Relaxed structures from a DFT study of interstitial Ta in AlN (P63mc)

They can include metastable forms and reference structures, such as a clean host or a free molecule. Learned potentials proposed many of the starting structures, and made any amorphous part.

A periodic cell (Al32N32Ta, charge +1), relaxed in r2SCAN:
65
Lattice="7.7677 2.6908 -4.9791 -1.5535 8.0724 -4.9791 7.7677 2.6908 4.9791" pbc="T T T"
N 4.633 9.886 -8.052
N 7.707 9.894 -8.059
Al 6.2 8.98 -7.463
Al 3.134 8.926 -7.439
N 4.632 6.316 -5.554
N 7.672 6.261 -5.613
N 3.133 8.952 -5.591
N 6.192 8.985 -5.587
N 9.29 9.066 -5.614
N 10.758 11.823 -5.547
Al 9.197 7.251 -5.149
Al 7.7 4.504 -4.986
Al -0.026 7.166 -4.963
Al 3.067 7.192 -4.984
Al 6.192 7.222 -4.983
Al 4.65 9.874 -5.001
Al 7.718 9.865 -4.983
Al 10.827 9.919 -4.988
Al 12.464 12.537 -4.925
Al 4.707 4.736 -4.624
N 9.192 7.255 -3.27
Ta 11.005 6.193 -3.225
N 7.749 4.512 -3.102
N 3.084 7.188 -3.092
N 6.209 7.207 -3.097
N 4.667 9.865 -3.117
N 7.737 9.859 -3.097
N 10.844 9.872 -3.103
N 13.93 9.91 -3.081
N 1.432 4.557 -3.03
N 4.731 4.607 -2.794
Al 3.049 3.626 -2.663
Al 3.064 8.996 -2.616
Al 6.263 3.593 -2.458
Al 9.287 3.608 -2.503
Al 1.5 6.336 -2.511
Al 7.776 6.314 -2.509
Al 6.207 8.974 -2.503
Al 9.295 8.951 -2.51
Al 12.399 8.994 -2.505
Al 4.659 6.435 -2.441
Al 11.984 5.632 -1.114
N 3.017 3.644 -0.677
N 1.399 0.849 -0.608
N 6.24 3.578 -0.61
N 9.273 3.596 -0.571
N 7.77 6.302 -0.599
N 13.785 6.295 -0.573
N 4.626 6.436 -0.607
N 6.191 8.986 -0.603
N 9.305 8.958 -0.6
Al 3.039 1.734 -0.348
Al 4.68 4.577 -0.331
Al 7.732 4.515 -0.004
Al 6.21 7.207 0.014
Al 9.329 7.172 0.035
N 10.975 6.222 0.296
Al 10.676 4.321 0.365
N 3.03 1.567 1.595
N 4.808 4.665 1.606
N 7.743 4.503 1.887
N 10.806 4.367 2.197
Al 6.165 3.615 2.366
Al 9.181 3.514 2.537
Al 7.694 6.3 2.469

A periodic cell (Al32N32Ta, charge -1), relaxed in r2SCAN:
65
Lattice="7.7677 2.6908 -4.9791 -1.5535 8.0724 -4.9791 7.7677 2.6908 4.9791" pbc="T T T"
N 7.809 9.808 -8.066
Al 6.274 8.93 -7.404
Al 3.113 8.856 -7.324
N 4.719 9.826 -7.242
N 10.757 11.592 -5.713
N 7.825 6.232 -5.557
N 4.685 6.401 -5.629
N 9.386 8.934 -5.555
N 3.015 8.917 -5.425
N 6.333 8.894 -5.448
Al 4.68 9.847 -5.3
Al 4.705 4.684 -5.064
Al 7.742 4.423 -4.95
Al 6.286 7.126 -4.972
Al 9.348 7.154 -4.965
Al 7.841 9.82 -4.973
Al 10.912 9.914 -4.951
Al 3.112 7.15 -4.939
N 1.607 4.45 -3.06
N 7.813 4.489 -3.056
N 10.841 4.491 -3.085
N 4.707 4.563 -3.085
N 3.135 7.13 -3.075
N 6.26 7.092 -3.105
N 9.348 7.155 -3.065
N 12.401 7.193 -3.084
N 10.89 9.815 -3.056
N 7.858 9.858 -3.106
N 14.048 9.853 -3.085
N 4.708 9.833 -2.92
Al 6.338 8.892 -2.683
Al 3.07 8.937 -2.595
Al 3.17 3.545 -2.464
Al 9.316 3.536 -2.528
Al 0.06 3.556 -2.468
Al 1.605 6.235 -2.466
Al 4.695 6.284 -2.462
Al 7.814 6.257 -2.465
Al 10.895 6.261 -2.467
Al 9.358 8.932 -2.464
Al 12.467 8.99 -2.528
Al 6.31 3.63 -2.345
N 6.459 8.822 -0.806
N 9.22 3.498 -0.65
N 13.98 6.404 -0.731
Al 4.887 9.727 -0.661
N 1.53 0.843 -0.566
N 3.128 3.57 -0.58
N 7.84 6.247 -0.572
N 10.953 6.228 -0.55
N 4.691 6.317 -0.565
N 9.38 8.915 -0.57
N 6.209 3.682 -0.446
Al 10.717 4.339 -0.086
Al 3.057 1.785 0.015
Al 4.64 4.523 0.016
Al 7.786 4.486 0.04
Al 9.382 7.135 0.032
Al 6.281 7.156 -0.005
Al 7.813 9.811 -0.006
Ta 12.723 5.207 0.89
N 10.824 4.395 1.894
N 7.815 4.474 1.904
Al 6.219 3.626 2.387
Al 9.328 3.546 2.516

A periodic cell (Al32N32Ta, charge +5), relaxed in r2SCAN:
65
Lattice="7.7677 2.6908 -4.9791 -1.5535 8.0724 -4.9791 7.7677 2.6908 4.9791" pbc="T T T"
N 4.744 9.906 -8.064
N 7.71 9.909 -8.04
Al 6.223 8.78 -7.715
Al 3.15 8.972 -7.467
N 4.671 6.359 -5.599
N 3.183 8.973 -5.588
N 6.244 9.109 -5.634
N 7.785 6.363 -5.518
N 9.343 8.973 -5.543
N 10.835 11.644 -5.533
Al 7.775 4.563 -5.23
Al 12.418 12.455 -5.063
Al 3.11 7.198 -4.958
Al 6.212 7.185 -4.959
Al 10.898 9.848 -4.964
Al 9.375 7.195 -4.946
Al 4.593 9.788 -4.772
Al 7.913 9.784 -4.773
Al 9.498 3.648 -3.423
Al 6.057 3.655 -3.417
N 11.007 4.546 -3.191
N 4.554 4.571 -3.2
N 7.78 4.392 -3.09
N 1.528 4.518 -3.066
N 3.091 7.208 -3.07
N 6.233 7.173 -3.075
N 9.33 7.154 -3.065
N 14.002 9.743 -3.125
N 10.902 9.88 -3.077
N 12.445 7.164 -3.035
N 4.689 9.85 -2.935
N 7.8 9.851 -2.938
Al 3.098 3.643 -2.503
Al 1.573 6.302 -2.454
Al 4.643 6.301 -2.497
Al 7.79 6.272 -2.464
Al 10.871 6.265 -2.495
Al 12.422 8.96 -2.497
Al 0.034 3.664 -2.397
Al 6.245 8.926 -2.423
Al 9.396 8.934 -2.449
Al 3.087 8.952 -2.436
Ta 7.792 2.948 -1.498
N 3.156 3.651 -0.624
N 10.822 6.245 -0.611
N 4.671 6.264 -0.607
N 7.784 6.263 -0.561
N 9.366 8.956 -0.568
N 6.225 8.921 -0.535
N 1.628 0.901 -0.409
N 6.337 3.592 -0.406
N 9.232 3.587 -0.392
N 13.932 6.286 -0.417
Al 3.29 1.905 -0.117
Al 12.255 7.288 -0.116
Al 7.798 9.753 -0.071
Al 4.666 4.521 0.032
Al 6.213 7.109 -0.041
Al 9.322 7.184 0.019
Al 10.893 4.506 0.051
Al 7.784 4.695 0.382
N 10.897 4.504 1.958
N 7.798 4.486 2.216
Al 6.171 3.571 2.584
Al 9.411 3.566 2.589

A periodic cell (Al78N78Ta, charge +5), relaxed in r2SCAN:
157
Lattice="10.8748 2.6908 4.9791 6.2141 5.3816 -9.9581 -1.5535 8.0724 9.9581" pbc="T T T"
Al 7.763 6.343 -7.472
N 7.761 6.331 -5.569
N 10.879 6.341 -5.578
Al 4.449 4.597 -5.111
Al 6.195 7.211 -4.966
Al 9.321 7.208 -4.958
Al 12.437 7.21 -4.942
Al 6.038 3.637 -3.438
N 4.538 4.552 -3.195
N 7.765 4.388 -3.112
N 9.299 7.144 -3.063
N 6.215 7.157 -3.065
N 12.412 7.185 -3.064
N 10.85 9.836 -3.051
N 13.977 9.854 -3.065
N 15.525 7.172 -3.002
N 7.764 9.868 -3.046
Al 3.067 3.593 -2.497
Al 4.636 6.305 -2.494
Al 7.754 6.296 -2.458
Al 10.872 6.292 -2.485
Al 13.94 6.26 -2.504
Al 6.217 8.971 -2.458
Al 9.302 8.956 -2.464
Al 12.423 8.969 -2.474
Al 15.534 8.999 -2.5
N 3.13 3.586 -0.604
N 4.674 6.263 -0.598
N 7.759 6.31 -0.567
N 10.832 6.257 -0.592
N 13.899 6.252 -0.617
N 9.316 8.982 -0.563
N 12.423 8.975 -0.577
N 15.514 9.041 -0.612
N 10.874 11.69 -0.574
N 13.977 11.705 -0.592
N 1.554 0.884 -0.543
N 6.314 3.592 -0.488
N 6.215 8.977 -0.544
N 4.672 11.661 -0.496
N 7.76 11.664 -0.525
Al 3.084 1.808 0.013
Al 1.562 4.487 0.006
Al 4.626 4.505 0.015
Al 10.897 4.504 0.039
Al 3.107 7.168 -0.001
Al 6.189 7.197 0.02
Al 9.327 7.207 0.021
Al 12.376 7.18 0.005
Al 4.664 9.861 0.047
Al 7.768 9.866 0.037
Al 10.877 9.87 0.005
Al 13.953 9.906 0.01
Al 9.309 12.546 0.033
Al 12.431 12.54 -0.005
Al 6.218 12.559 0.076
Al 7.764 4.717 0.296
N -0.002 1.816 1.917
N 3.111 1.811 1.902
N 1.555 4.489 1.903
N 4.673 4.47 1.896
N 10.868 4.474 1.923
N 3.103 7.16 1.897
N 6.216 7.151 1.922
N 9.318 7.17 1.912
N 12.401 7.176 1.898
N 10.883 9.876 1.894
N 13.971 9.898 1.904
N 12.446 12.609 1.871
N 15.546 12.568 1.93
N 4.657 9.856 1.981
N 7.773 9.864 1.974
N 9.332 12.573 1.95
N 7.777 4.505 2.07
N 6.215 12.551 2.064
Al 3.099 3.603 2.509
Al 1.546 6.273 2.497
Al 4.642 6.262 2.494
Al 10.872 6.278 2.513
Al 3.082 8.934 2.492
Al 6.214 8.934 2.476
Al 9.361 8.959 2.484
Al 12.431 8.972 2.488
Al 4.619 11.643 2.502
Al 7.81 11.65 2.498
Al 10.918 11.658 2.46
Al 13.993 11.678 2.506
Al 9.299 14.379 2.514
Al 6.195 3.602 2.572
Al 9.349 3.588 2.591
Al 7.783 6.326 2.58
Al 12.435 14.348 2.579
N 10.954 11.646 4.344
N -0.003 3.604 4.407
N 3.095 3.595 4.405
N 6.208 3.605 4.437
N 1.537 6.275 4.4
N 4.63 6.252 4.389
N 7.796 6.279 4.438
N 10.889 6.271 4.404
N 3.064 8.938 4.399
N 6.209 8.899 4.407
N 9.358 8.95 4.388
N 12.442 8.961 4.386
N 14.008 11.66 4.407
N 9.333 3.577 4.459
N 7.825 11.658 4.546
N 12.43 14.351 4.452
N 4.6 11.656 4.551
Al 6.209 12.63 4.712
Al 6.199 7.063 4.941
Al 4.635 9.739 4.861
Al 7.785 9.737 4.858
Al 9.53 12.663 4.858
Al 1.546 4.49 5.007
Al 4.638 4.471 5.014
Al 7.774 4.478 5.01
Al 10.882 4.493 5.01
Al 3.082 7.141 4.997
Al 9.355 7.162 5.009
Al 1.518 9.857 4.986
Al 10.909 9.861 4.974
Al 12.473 12.546 5.004
Al 13.985 15.247 5.043
Al 7.931 11.71 6.507
N 6.199 7.026 6.839
N 9.433 12.615 6.769
N 0 7.175 6.917
N 3.109 7.183 6.905
N 9.31 7.199 6.902
N 1.557 9.869 6.888
N 4.719 9.884 6.861
N 7.693 9.888 6.861
N 10.854 9.874 6.876
N 12.435 12.541 6.891
Al 6.205 8.749 7.2
Al 4.617 6.223 7.488
Al 7.797 6.238 7.475
Al 1.548 6.275 7.512
Al 10.88 6.3 7.489
Al 0.001 8.961 7.508
Al 3.082 8.965 7.491
Al 9.339 8.973 7.497
Al 10.893 11.652 7.478
Ta 6.223 11.001 8.411
N 6.215 9.109 9.257
N 3.096 8.968 9.388
N 9.327 8.974 9.388
N 10.834 11.648 9.374
N 7.666 11.66 9.491
Al 9.336 7.17 9.99
Al 10.892 9.863 9.997
Al 4.545 9.792 10.118
Al 7.89 9.783 10.147
N 4.675 9.871 11.928
N 7.78 9.859 11.961
Al 9.359 8.953 12.542

A periodic cell (Al32N32Ta, charge +5), relaxed in r2SCAN:
65
Lattice="7.7677 2.6908 -4.9791 -1.5535 8.0724 -4.9791 7.7677 2.6908 4.9791" pbc="T T T"
N 4.598 9.857 -8.04
N 7.711 9.829 -7.864
Al 6.056 8.856 -7.559
Al 3.213 9.042 -7.162
Al 7.627 9.779 -5.838
N 6.096 8.903 -5.656
N 9.323 9.04 -5.58
N 10.808 11.61 -5.582
N 4.647 6.277 -5.519
N 7.763 6.296 -5.549
N 3.098 8.978 -5.314
Al 6.218 7.176 -4.972
Al 7.674 4.53 -4.913
Al 3.142 7.146 -4.865
Al -0.063 7.152 -4.863
Al 9.296 7.197 -4.95
Al 4.72 9.895 -4.896
Al 12.386 12.553 -4.95
Ta 9.31 10.752 -3.963
N 4.647 4.404 -3.088
N 6.269 7.214 -3.087
N 9.29 7.218 -3.06
N 12.453 7.216 -3.101
N 13.949 9.808 -3.102
N 1.559 4.394 -3.027
N 7.701 4.513 -3.041
N 4.733 9.894 -3.028
N 10.871 4.539 -2.886
N 3.161 7.135 -2.893
N 7.865 9.925 -2.92
N 10.765 9.916 -2.92
Al 9.231 3.633 -2.634
Al 1.559 6.172 -2.636
Al 4.836 6.168 -2.583
Al 10.885 6.454 -2.577
Al 3.193 9.005 -2.641
Al -0.036 3.572 -2.453
Al 12.427 8.959 -2.457
Al 3.117 3.558 -2.437
Al 6.203 3.565 -2.448
Al 7.772 6.284 -2.449
Al 6.236 8.963 -2.435
Al 9.302 8.821 -2.177
Al 10.873 4.635 -0.847
Al 3.258 7.082 -0.844
N 4.786 6.197 -0.693
N 10.865 6.4 -0.674
N 9.389 3.538 -0.584
N 6.258 3.559 -0.56
N 7.806 6.242 -0.562
N 13.956 6.259 -0.569
N 3.105 3.592 -0.527
N 6.198 8.955 -0.525
N 1.524 0.903 -0.342
N 9.302 8.957 -0.331
Al 4.709 4.471 -0.001
Al 6.242 7.126 -0.001
Al 12.422 7.158 0.008
Al 3.087 1.844 0.117
Al 7.784 4.467 0.064
Al 9.317 7.095 0.085
N 7.767 4.477 1.961
N 10.861 4.355 2.056
Al 6.204 3.613 2.527
Al 9.171 3.668 2.789

A periodic cell (Al78N78Ta, charge +5), relaxed in r2SCAN:
157
Lattice="10.8748 2.6908 4.9791 6.2141 5.3816 -9.9581 -1.5535 8.0724 9.9581" pbc="T T T"
Al 7.759 6.264 -7.44
N 10.872 6.317 -5.555
N 4.646 6.268 -5.541
N 7.779 6.319 -5.545
Al 7.775 4.502 -4.954
Al 6.194 7.151 -4.964
Al 12.447 7.163 -4.971
Al 4.654 4.487 -4.938
Al 9.33 7.181 -4.946
N 7.768 4.482 -3.056
N 6.227 7.189 -3.059
N 9.325 7.173 -3.058
N 12.401 7.217 -3.077
N 15.525 7.163 -3.068
N 13.957 9.868 -3.076
N 4.668 4.487 -3.014
N 7.872 9.921 -3.025
N 10.779 9.928 -3.012
Al 6.227 3.578 -2.476
Al 7.769 6.258 -2.478
Al 10.889 6.27 -2.458
Al 13.956 6.323 -2.466
Al 15.507 8.934 -2.466
Al 6.218 8.97 -2.496
Al 12.436 8.971 -2.459
Al 3.123 3.584 -2.444
Al 4.676 6.28 -2.444
Al 9.328 8.807 -2.26
N 1.565 0.883 -0.593
N 6.238 3.568 -0.557
N 7.798 6.285 -0.588
N 10.892 6.282 -0.559
N 13.968 6.305 -0.561
N 6.256 8.995 -0.609
N 12.415 8.984 -0.564
N 13.969 11.649 -0.565
N 4.673 11.681 -0.594
N 3.119 3.581 -0.474
N 4.679 6.283 -0.476
N 9.335 8.958 -0.454
N 7.762 11.67 -0.476
N 10.891 11.661 -0.456
Al 3.12 1.733 -0.014
Al 4.711 4.464 -0.01
Al 7.82 4.483 -0.034
Al 10.896 4.479 0.008
Al 3.123 7.219 0.006
Al 6.279 7.209 -0.018
Al 4.704 9.903 -0.013
Al 13.983 9.86 0.047
Al 9.346 7.133 0.083
Al 12.43 7.187 0.053
Al 7.772 9.87 0.089
Al 10.902 9.856 0.114
Al 6.185 12.575 0.073
Al 9.328 12.563 0.088
Al 12.47 12.571 0.082
N -0.02 1.724 1.877
N 3.118 1.734 1.886
N 7.838 4.502 1.854
N 10.902 4.493 1.909
N 6.274 7.216 1.88
N 4.72 9.92 1.875
N 6.222 12.567 1.946
N 15.567 12.563 1.903
N 1.503 4.449 2.047
N 4.726 4.458 2.036
N 9.344 7.169 1.959
N 12.447 7.178 1.976
N 3.115 7.25 2.047
N 7.783 9.877 1.955
N 10.903 9.856 1.99
N 13.996 9.861 1.97
N 9.333 12.549 1.953
N 12.463 12.542 1.956
Al 3.118 3.494 2.286
Al 1.477 6.33 2.278
Al 4.751 6.335 2.287
Al 6.419 3.472 2.362
Al 3.111 9.21 2.375
Al 9.365 3.584 2.485
Al 7.798 6.271 2.496
Al 10.888 6.269 2.527
Al 6.235 9.001 2.517
Al 9.328 8.969 2.528
Al 4.669 11.699 2.524
Al 7.773 11.669 2.538
Al 10.891 11.662 2.529
Al 14.012 11.66 2.529
Al 9.346 14.327 2.515
Al 12.46 14.332 2.502
Al 12.449 8.966 2.568
Al 1.412 4.403 4.08
Al 4.817 4.405 4.074
Al 3.108 7.353 4.085
N -0.112 3.519 4.288
N 6.337 3.521 4.273
N 3.116 3.665 4.333
N 1.623 6.244 4.33
N 4.6 6.246 4.331
N 3.111 9.116 4.29
N 9.331 3.582 4.38
N 7.724 6.262 4.386
N 10.864 6.267 4.445
N 6.192 8.953 4.406
N 9.306 8.969 4.41
N 4.665 11.69 4.421
N 7.765 11.672 4.424
N 10.871 11.678 4.412
N 14.006 11.679 4.443
N 12.437 14.358 4.388
N 12.441 8.969 4.531
Al 10.875 4.444 4.964
Al 7.798 4.476 4.981
Al 12.4 7.149 4.982
Al 6.212 7.177 5.004
Al 9.278 7.18 4.957
Al 1.543 9.904 4.987
Al 4.678 9.904 4.989
Al 7.757 9.874 4.992
Al 10.826 9.898 4.971
Al 9.316 12.576 4.996
Al 12.414 12.585 4.966
Al 13.983 15.248 4.987
Ta 3.113 5.377 5.923
N 9.254 7.186 6.848
N 3.108 7.065 6.927
N 0 7.183 6.877
N 6.207 7.179 6.893
N 4.658 9.847 6.883
N 1.573 9.859 6.893
N 7.76 9.873 6.884
N 10.826 9.898 6.87
N 9.319 12.577 6.891
N 12.381 12.616 6.856
Al 10.683 6.164 7.35
Al 7.751 6.272 7.494
Al 0.002 8.985 7.473
Al 3.116 8.976 7.458
Al 6.232 8.988 7.476
Al 9.29 8.972 7.467
Al 7.78 11.663 7.468
Al 10.859 11.692 7.472
Al 1.411 6.364 7.678
Al 4.795 6.365 7.697
N 3.12 8.929 9.344
N 6.242 8.948 9.365
N 9.355 8.957 9.365
N 10.906 11.645 9.373
N 7.803 11.652 9.361
Al 4.684 9.82 9.93
Al 9.301 7.175 9.963
Al 7.787 9.868 9.953
Al 10.878 9.868 9.967
N 4.681 9.797 11.815
N 7.775 9.867 11.849
Al 9.306 8.98 12.452

A periodic cell (Al78N78Ta, atomic moments summing to 0.6 μB), relaxed in r2SCAN:
157
Lattice="10.8748 2.6908 4.9791 6.2141 5.3816 -9.9581 -1.5535 8.0724 9.9581" pbc="T T T"
Al 7.729 6.269 -7.518
N 4.641 6.272 -5.568
N 7.717 6.257 -5.634
N 10.85 6.281 -5.611
Al 12.488 7.231 -5.156
Al 9.231 7.227 -5.142
Al 4.647 4.488 -4.977
Al 6.206 7.169 -4.981
N 9.171 7.279 -3.265
N 12.644 7.351 -3.323
N 4.674 4.479 -3.078
N 7.784 4.484 -3.095
Ta 10.915 6.211 -3.086
N 6.217 7.162 -3.082
N 15.549 7.151 -3.051
N 7.774 9.884 -3.086
N 10.88 9.863 -3.088
N 13.976 9.906 -3.048
Al 13.954 6.28 -2.563
Al 6.237 3.595 -2.495
Al 4.672 6.285 -2.484
Al 7.806 6.278 -2.477
Al 6.233 8.958 -2.501
Al 9.326 8.961 -2.498
Al 12.439 8.978 -2.471
Al 15.52 8.97 -2.504
Al 3.166 3.594 -2.384
Al 11.972 5.612 -1.08
N 6.212 3.588 -0.591
N 4.672 6.282 -0.588
N 7.794 6.271 -0.576
N 9.347 8.925 -0.6
N 6.227 8.957 -0.601
N 12.449 9.008 -0.552
N 7.772 11.639 -0.588
N 10.868 11.647 -0.593
N 4.662 11.654 -0.591
N 13.999 11.69 -0.595
N 1.57 0.877 -0.522
N 3.133 3.574 -0.517
N 13.849 6.279 -0.546
Al 3.111 1.786 0.035
Al 4.671 4.5 0.011
Al 7.753 4.485 0.014
Al 9.398 7.115 0.015
Al 3.136 7.192 0.032
Al 6.237 7.171 0.008
Al 7.787 9.827 -0.012
Al 4.682 9.859 -0.002
Al 10.865 9.859 0.003
Al 14.005 9.916 0.007
Al 6.213 12.532 0.007
Al 9.319 12.543 -0.005
Al 10.69 4.308 0.348
N 11.036 6.206 0.361
Al 12.515 7.406 0.36
N -0.024 1.802 1.88
N 3.093 1.798 1.919
N 1.541 4.495 1.88
N 4.66 4.506 1.887
N 7.778 4.483 1.908
N 3.122 7.181 1.924
N 6.21 7.169 1.908
N 10.884 9.843 1.897
N 4.674 9.857 1.902
N 7.769 9.852 1.876
N 14.003 9.894 1.907
N 6.196 12.543 1.882
N 9.319 12.546 1.898
N 12.442 12.54 1.864
N 15.56 12.567 1.89
N 9.263 7.207 1.965
N 10.832 4.333 2.164
N 12.558 7.288 2.175
Al 3.097 3.618 2.441
Al 10.889 6.279 2.377
Al 7.736 11.636 2.43
Al 10.896 11.64 2.429
Al 12.433 14.32 2.448
Al 9.307 14.353 2.446
Al 6.204 3.617 2.451
Al 1.559 6.278 2.48
Al 4.667 6.286 2.504
Al 7.764 6.284 2.52
Al 3.119 8.971 2.486
Al 6.226 8.959 2.492
Al 9.313 8.97 2.513
Al 4.663 11.644 2.497
Al 14.012 11.678 2.48
Al 9.244 3.517 2.611
Al 12.459 9.068 2.611
N 3.092 3.644 4.324
N 6.198 3.644 4.317
N 7.702 11.626 4.295
N 10.919 11.635 4.3
N 12.456 14.323 4.323
N 0.003 3.587 4.383
N 1.541 6.312 4.389
N 4.654 6.293 4.401
N 7.759 6.278 4.418
N 10.873 6.282 4.362
N 3.092 8.983 4.4
N 6.208 8.967 4.396
N 9.319 8.996 4.415
N 4.628 11.65 4.396
N 14.012 11.659 4.373
N 9.267 3.557 4.476
N 12.441 9.019 4.474
Al 9.303 12.458 4.74
Al 10.853 4.493 4.948
Al 12.415 7.183 4.947
Al 12.446 12.542 4.925
Al 1.547 4.504 4.972
Al 4.651 4.491 4.963
Al 7.734 4.493 5.02
Al 3.106 7.178 4.985
Al 6.213 7.178 4.993
Al 9.332 7.18 4.961
Al 4.665 9.863 4.99
Al 7.755 9.875 4.998
Al 10.87 9.883 5.007
Al 6.204 12.554 4.959
Al 13.977 15.218 5.008
Al 1.597 9.844 5.084
N 9.307 12.27 6.568
N 12.468 12.538 6.821
N 0.012 7.18 6.88
N 3.107 7.183 6.886
N 6.205 7.18 6.891
N 9.326 7.198 6.874
N 1.547 9.871 6.947
N 4.651 9.867 6.888
N 7.743 9.869 6.901
N 10.89 9.869 6.906
Al 10.871 11.68 7.38
Al 1.558 6.273 7.47
Al 4.66 6.271 7.463
Al 7.779 6.307 7.464
Al 10.87 6.284 7.451
Al 3.118 8.962 7.502
Al 6.207 8.97 7.472
Al 9.316 8.989 7.461
Al 7.794 11.69 7.497
Al 0.015 8.929 7.569
N 3.108 8.961 9.393
N 6.191 8.951 9.369
N 9.323 8.991 9.371
N 7.724 11.607 9.417
N 10.805 11.773 9.413
Al 6.213 7.161 9.935
Al 9.34 7.191 9.952
Al 7.739 9.82 9.967
Al 4.659 9.868 9.958
Al 10.867 9.884 9.96
N 7.761 9.839 11.859
N 4.659 9.869 11.86
Al 9.327 8.968 12.45

A periodic cell (Al32N32Ta, atomic moments summing to 0.7 μB), relaxed in r2SCAN:
65
Lattice="7.7677 2.6908 -4.9791 -1.5535 8.0724 -4.9791 7.7677 2.6908 4.9791" pbc="T T T"
N 4.423 9.801 -8.179
Al 6.206 9.035 -7.392
N 7.774 6.442 -5.661
N 10.708 11.555 -5.667
N 4.714 6.261 -5.555
N 9.32 8.963 -5.558
N 3.1 8.951 -5.533
N 6.193 8.989 -5.508
Al 7.76 4.744 -5.119
Al 12.149 12.442 -5.119
Al 3.179 7.148 -4.972
Al 6.214 7.212 -4.953
Al 9.342 7.192 -4.976
Al 10.863 9.83 -4.976
Al 7.763 9.862 -4.954
Al 4.668 4.474 -4.925
Al 4.641 9.874 -4.94
Ta 7.773 2.7 -4.06
N 7.747 4.698 -3.183
N 0.234 7.096 -3.202
N 1.614 4.457 -3.094
N 10.839 4.485 -3.061
N 3.173 7.134 -3.093
N 6.22 7.22 -3.056
N 9.336 7.172 -3.092
N 12.412 7.189 -3.055
N 10.879 9.851 -3.093
N 13.968 9.912 -3.062
N 4.682 4.477 -3.029
N 4.626 9.87 -3.034
N 7.773 9.859 -3.043
Al 3.047 8.921 -2.557
Al 9.364 8.941 -2.554
Al 3.138 3.558 -2.47
Al 1.636 6.236 -2.485
Al 4.707 6.268 -2.467
Al 7.771 6.347 -2.465
Al 10.873 6.267 -2.474
Al 6.199 8.989 -2.471
Al 12.441 8.985 -2.476
Al 10.81 11.621 -2.466
Al 6.235 3.564 -2.381
Al 9.294 3.57 -2.378
N 9.494 8.867 -0.69
N 1.57 0.886 -0.586
N 3.109 3.58 -0.572
N 10.905 6.239 -0.573
N 4.669 6.283 -0.569
N 7.772 6.302 -0.55
N 13.963 6.266 -0.578
N 6.211 8.987 -0.572
N 6.189 3.6 -0.509
N 9.286 3.594 -0.511
Al 8.046 9.748 -0.14
Al 3.096 1.791 0.037
Al 4.639 4.498 0.033
Al 7.741 4.502 0.043
Al 10.835 4.468 0.036
Al 9.373 7.13 0.007
Al 6.205 7.204 0.039
N 7.74 4.512 1.949
N 10.829 4.461 1.926
Al 7.774 6.356 2.428
Al 6.184 3.6 2.501
Al 9.294 3.589 2.497

A periodic cell (Al32N32Ta, atomic moments summing to 0.6 μB), relaxed in r2SCAN:
65
Lattice="7.7677 2.6908 -4.9791 -1.5535 8.0724 -4.9791 7.7677 2.6908 4.9791" pbc="T T T"
N 7.799 9.823 -8.006
N 4.765 9.903 -8.026
Al 6.233 8.932 -7.448
N 3.089 9.161 -5.863
N 4.888 6.087 -5.836
Ta 3.102 7.04 -5.724
N 7.763 6.246 -5.586
N 6.188 8.917 -5.567
N 9.232 8.881 -5.387
N 10.911 11.802 -5.154
Al 10.892 9.84 -5.139
Al 7.769 4.475 -4.985
Al 0.155 7.149 -4.966
Al 6.172 7.131 -4.968
Al 9.303 7.076 -4.994
Al 4.624 9.774 -4.983
Al 7.697 9.851 -4.987
Al 12.591 12.611 -4.868
Al 2.644 7.989 -3.757
N 9.353 7.015 -3.152
N 12.452 7.064 -3.152
N 11.038 4.33 -3.088
N 1.566 4.509 -3.079
N 4.683 4.503 -3.076
N 7.805 4.453 -3.086
N 6.242 7.152 -3.054
N 10.895 9.824 -3.114
N 7.71 9.887 -3.136
N 14.055 9.875 -3.138
N 4.659 9.847 -3.017
Al 9.238 8.854 -2.79
Al 10.884 11.742 -2.784
Al 12.548 8.875 -2.739
Al 9.338 3.544 -2.492
Al 3.115 3.617 -2.501
Al 6.251 3.588 -2.453
Al 7.793 6.231 -2.478
Al 10.91 6.227 -2.536
Al 4.659 6.315 -2.451
Al 6.242 8.949 -2.458
Al 1.506 6.215 -2.308
N 3.065 7.337 -2.139
Al 3.255 9.248 -1.96
N 9.09 8.739 -0.939
N 1.534 0.883 -0.603
N 6.256 3.525 -0.574
N 3.111 3.597 -0.624
N 9.342 3.567 -0.611
N 7.806 6.205 -0.594
N 14.011 6.246 -0.595
N 10.893 6.261 -0.635
N 6.256 8.967 -0.573
N 4.76 6.21 -0.501
Al 3.096 1.796 -0.16
Al 4.703 4.413 -0.039
Al 7.771 4.447 0
Al 12.457 7.147 -0.008
Al 6.294 7.166 -0.029
Al 9.326 7.16 -0.025
Al 10.791 4.535 0.07
N 7.77 4.482 1.888
N 10.783 4.533 1.904
Al 6.252 3.592 2.489
Al 9.294 3.57 2.491
Al 7.782 6.266 2.487
